Relaxed structures: CdHg3SeTe3

In CdHg3SeTe3, every Cd atom was replaced by Mg, Zn or Pb. Each began in the structure of CdHg3SeTe3, and the atoms and the lattice relaxed within its symmetry.

PbHg3SeTe3 (P4/mmm), held on the lattice of CdHg3SeTe3, relaxed in PBEsol (Quantum ESPRESSO):
{"group": "P4/mmm", "cell": {"a": 5.939, "c": 5.919}, "sites": [["Hg", "1d", 0.5, 0.5, 0.5], ["Hg", "2f", 0, 0.5, 0], ["Pb", "1b", 0, 0, 0.5], ["Se", "1a", 0, 0, 0], ["Te", "1c", 0.5, 0.5, 0], ["Te", "2e", 0, 0.5, 0.5]]}
